Relaxed structures: LiZnN

In LiZnN, every N atom was replaced by P, As or Sb. Each began in the structure of LiZnN, and the atoms and the lattice relaxed within its symmetry.

LiZnN (F-43m), relaxed in PBEsol (VASP):
{"group": "F-43m", "cell": {"a": 4.859}, "sites": [["Li", "4d", 0.25, 0.25, 0.75], ["N", "4a", 0, 0, 0], ["Zn", "4c", 0.25, 0.25, 0.25]]}

LiZnN (F-43m), relaxed in rVV10 (Quantum ESPRESSO):
{"group": "F-43m", "cell": {"a": 4.95}, "sites": [["Li", "4d", 0.25, 0.25, 0.75], ["N", "4a", 0, 0, 0], ["Zn", "4c", 0.25, 0.25, 0.25]]}

LiZnP (F-43m), relaxed in rVV10 (Quantum ESPRESSO):
{"group": "F-43m", "cell": {"a": 5.781}, "sites": [["Li", "4d", 0.25, 0.25, 0.75], ["P", "4a", 0, 0, 0], ["Zn", "4c", 0.25, 0.25, 0.25]]}

LiZnAs (F-43m), relaxed in rVV10 (Quantum ESPRESSO):
{"group": "F-43m", "cell": {"a": 6.01}, "sites": [["As", "4a", 0, 0, 0], ["Li", "4d", 0.25, 0.25, 0.75], ["Zn", "4c", 0.25, 0.25, 0.25]]}

LiZnSb (F-43m), relaxed in PBEsol (VASP):
{"group": "F-43m", "cell": {"a": 6.304}, "sites": [["Li", "4d", 0.25, 0.25, 0.75], ["Sb", "4a", 0, 0, 0], ["Zn", "4c", 0.25, 0.25, 0.25]]}

LiZnSb (F-43m), relaxed in rVV10 (Quantum ESPRESSO):
{"group": "F-43m", "cell": {"a": 6.44}, "sites": [["Li", "4d", 0.25, 0.25, 0.75], ["Sb", "4a", 0, 0, 0], ["Zn", "4c", 0.25, 0.25, 0.25]]}
